Relaxed structures: Zr2TiN2

In Zr2TiN2, a fraction x of the Zr atoms was replaced by Hf. Every composition used one cell of 10 atoms with 4 of these sites, and the atoms and the lattice relaxed.

Zr2TiN2 (C2/m), relaxed in PBEsol (VASP):
{"group": "C2/m", "cell": {"a": 10.089, "b": 4.623, "c": 6.192, "beta": 113.63}, "sites": [["N", "4i", 0.0058, 0.5, 0.2594], ["N", "4i", 0.1722, 0, 0.0898], ["Ti", "4i", 0.1476, 0.5, 0.6019], ["Zr", "4i", 0.0161, 0, 0.2585], ["Zr", "4i", 0.1709, 0.5, 0.0967]]}

HfZr3Ti2N4 (Cm), relaxed in r2SCAN (VASP):
{"group": "Cm", "cell": {"a": 10.141, "b": 4.664, "c": 6.202, "beta": 114.19}, "sites": [["Hf", "2a", 0.0167, 0, 0.2605], ["N", "2a", 0.0066, 0.5, 0.2563], ["N", "2a", 0.1693, 0, 0.0919], ["N", "2a", 0.3309, 0.5, 0.9156], ["N", "2a", 0.4941, 0, 0.7423], ["Ti", "2a", 0.1481, 0.5, 0.6045], ["Ti", "2a", 0.3526, 0, 0.396], ["Zr", "2a", 0.1735, 0.5, 0.103], ["Zr", "2a", 0.3261, 0, 0.8953], ["Zr", "2a", 0.482, 0.5, 0.7345]]}

HfZr3Ti2N4 (Cm), relaxed in PBEsol (VASP):
{"group": "Cm", "cell": {"a": 10.064, "b": 4.605, "c": 6.178, "beta": 113.65}, "sites": [["Hf", "2a", 0.0154, 0, 0.2572], ["N", "2a", 0.0063, 0.5, 0.2583], ["N", "2a", 0.17, 0, 0.0918], ["N", "2a", 0.3302, 0.5, 0.914], ["N", "2a", 0.4943, 0, 0.7403], ["Ti", "2a", 0.1481, 0.5, 0.6022], ["Ti", "2a", 0.3524, 0, 0.3981], ["Zr", "2a", 0.1714, 0.5, 0.0969], ["Zr", "2a", 0.3284, 0, 0.9019], ["Zr", "2a", 0.4835, 0.5, 0.7392]]}

HfZrTiN2 (Cm), relaxed in PBEsol (VASP):
{"group": "Cm", "cell": {"a": 10.029, "b": 4.587, "c": 6.161, "beta": 113.51}, "sites": [["Hf", "2a", 0.171, 0.5, 0.0964], ["Hf", "2a", 0.4835, 0.5, 0.742], ["N", "2a", 0.0078, 0.5, 0.2571], ["N", "2a", 0.1696, 0, 0.0862], ["N", "2a", 0.3279, 0.5, 0.9101], ["N", "2a", 0.4962, 0, 0.7456], ["Ti", "2a", 0.148, 0.5, 0.6007], ["Ti", "2a", 0.3525, 0, 0.3986], ["Zr", "2a", 0.0153, 0, 0.261], ["Zr", "2a", 0.3283, 0, 0.9024]]}

Hf3ZrTi2N4 (Cm), relaxed in PBEsol (VASP):
{"group": "Cm", "cell": {"a": 10.006, "b": 4.568, "c": 6.147, "beta": 113.54}, "sites": [["Hf", "2a", 0.0169, 0, 0.2602], ["Hf", "2a", 0.3285, 0, 0.9034], ["Hf", "2a", 0.4853, 0.5, 0.7405], ["N", "2a", 0.0038, 0.5, 0.2547], ["N", "2a", 0.1699, 0, 0.0862], ["N", "2a", 0.3324, 0.5, 0.9119], ["N", "2a", 0.4918, 0, 0.7439], ["Ti", "2a", 0.1475, 0.5, 0.6014], ["Ti", "2a", 0.3515, 0, 0.399], ["Zr", "2a", 0.1723, 0.5, 0.0988]]}

Hf2TiN2 (C2/m), relaxed in r2SCAN (VASP):
{"group": "C2/m", "cell": {"a": 10.03, "b": 4.597, "c": 6.15, "beta": 113.92}, "sites": [["Hf", "4i", 0.0175, 0, 0.2647], ["Hf", "4i", 0.1737, 0.5, 0.1028], ["N", "4i", 0.0059, 0.5, 0.2493], ["N", "4i", 0.1691, 0, 0.0852], ["Ti", "4i", 0.1476, 0.5, 0.6021]]}

Hf2TiN2 (C2/m), relaxed in PBEsol (VASP):
{"group": "C2/m", "cell": {"a": 9.971, "b": 4.548, "c": 6.133, "beta": 113.4}, "sites": [["Hf", "4i", 0.0158, 0, 0.2604], ["Hf", "4i", 0.1717, 0.5, 0.0971], ["N", "4i", 0.0057, 0.5, 0.2523], ["N", "4i", 0.1697, 0, 0.0863], ["Ti", "4i", 0.1478, 0.5, 0.6001]]}
